Relaxed structures: AgC4N3

In AgC4N3, one N atom in 12 (site 1 of 2) was replaced by Ge or As. All runs used one cell of 32 atoms, in which the atoms and the lattice relaxed.

AgC4N3 (Ima2), relaxed in r2SCAN+D3(BJ)-ATM:
{"group": "Ima2", "cell": {"a": 7.856, "b": 9.65, "c": 6.37}, "sites": [["Ag", "4b", 0.25, 0.6387, 0.5074], ["C", "4b", 0.25, 0.0523, 0.4321], ["C", "4b", 0.25, 0.1242, 0.6222], ["C", "8c", 0.0954, 0.159, 0.7158], ["N", "4b", 0.25, 0.5058, 0.773], ["N", "8c", 0.0354, 0.6881, 0.2887]]}

Ge substituting for N (site 1 of 2) in AgC4N3 (Ima2), 1 in 12, spin-polarized, relaxed in r2SCAN+D3(BJ) (doubtful):
32
Lattice="0 0.1623 -5.8622 8.5835 0 0 0 -9.8334 0.2688" pbc="T T T"
C 2.146 -5.819 -4.985
C 6.438 -3.654 -4.877
N 2.146 0.074 -4.652
C 0.927 -6.118 -4.369
C 3.364 -6.118 -4.369
C 5.207 -3.303 -4.312
C 7.668 -3.303 -4.312
Ge 6.438 -9.084 -4.02
N 4.394 -6.327 -3.881
N 8.481 -6.327 -3.881
N 0.14 -3.036 -3.912
N 4.152 -3.036 -3.912
C 2.146 -9.265 -3.334
Ag 2.146 -3.243 -3.084
Ag 6.438 -6.585 -3.028
C 6.438 -0.337 -2.924
C 2.146 -8.654 -2.077
C 6.438 -1.225 -1.882
C 0.938 -8.301 -1.484
C 3.354 -8.301 -1.484
N 2.146 -4.807 -1.398
C 5.215 -1.655 -1.327
C 7.66 -1.655 -1.327
N 6.438 -5.174 -1.189
N 4.373 -7.989 -1.032
N 8.502 -7.989 -1.032
N 0.138 -1.938 -0.962
N 4.154 -1.938 -0.962
Ag 6.438 -8.214 -0.519
C 2.146 -5.341 -0.368
Ag 2.146 -1.74 -0.344
C 6.438 -4.562 -0.202

Ge substituting for N (site 1 of 2) in AgC4N3 (Ima2), 1 in 12, spin-polarized, relaxed in rVV10:
32
Lattice="0 0.1596 -5.8055 8.7056 0 0 0 -10.0534 0.2556" pbc="T T T"
C 2.176 -5.953 -4.972
C 6.529 -3.752 -4.817
N 2.176 -9.907 -4.393
C 0.949 -6.253 -4.356
C 3.404 -6.253 -4.356
C 5.293 -3.403 -4.244
C 7.765 -3.403 -4.244
Ge 6.529 -9.288 -3.961
N 4.451 -6.458 -3.88
N 8.608 -6.458 -3.88
N 0.124 -3.136 -3.842
N 4.229 -3.136 -3.842
C 2.176 -9.427 -3.327
Ag 2.176 -3.294 -3.154
Ag 6.529 -6.679 -3.08
C 6.529 -0.347 -2.829
C 2.176 -8.836 -2.051
C 6.529 -1.287 -1.815
N 2.176 -4.949 -1.469
C 0.963 -8.499 -1.441
C 3.39 -8.499 -1.441
C 5.296 -1.718 -1.265
C 7.763 -1.718 -1.265
N 6.529 -5.238 -1.226
N 4.417 -8.202 -0.972
N 8.641 -8.202 -0.972
N 0.136 -1.979 -0.906
N 4.216 -1.979 -0.906
Ag 6.529 -8.425 -0.668
C 2.176 -5.48 -0.426
Ag 2.176 -1.775 -0.344
C 6.529 -4.64 -0.22

Ge substituting for N (site 1 of 2) in AgC4N3 (Ima2), 1 in 12, spin-polarized, relaxed in r2SCAN+D3(BJ)-ATM:
32
Lattice="0 0.1637 -5.8621 8.581 0 0 0 -9.9283 0.2686" pbc="T T T"
C 2.145 -5.868 -4.985
C 6.436 -3.702 -4.883
N 2.145 0.054 -4.636
C 0.927 -6.171 -4.37
C 3.364 -6.171 -4.37
C 5.205 -3.348 -4.318
C 7.666 -3.348 -4.318
Ge 6.436 -9.16 -4.011
N 4.393 -6.384 -3.883
N 8.478 -6.384 -3.883
N 0.139 -3.079 -3.916
N 4.151 -3.079 -3.916
C 2.145 -9.365 -3.326
Ag 2.145 -3.282 -3.084
Ag 6.436 -6.651 -3.026
C 6.436 -0.336 -2.929
C 2.145 -8.739 -2.077
C 6.436 -1.228 -1.89
C 0.937 -8.383 -1.485
C 3.353 -8.383 -1.485
N 2.145 -4.831 -1.385
C 5.213 -1.659 -1.335
C 7.658 -1.659 -1.335
N 6.436 -5.244 -1.182
N 4.373 -8.07 -1.033
N 8.499 -8.07 -1.033
N 0.136 -1.943 -0.966
N 4.154 -1.943 -0.966
Ag 6.436 -8.283 -0.508
C 2.145 -5.378 -0.361
Ag 2.145 -1.753 -0.343
C 6.436 -4.621 -0.202
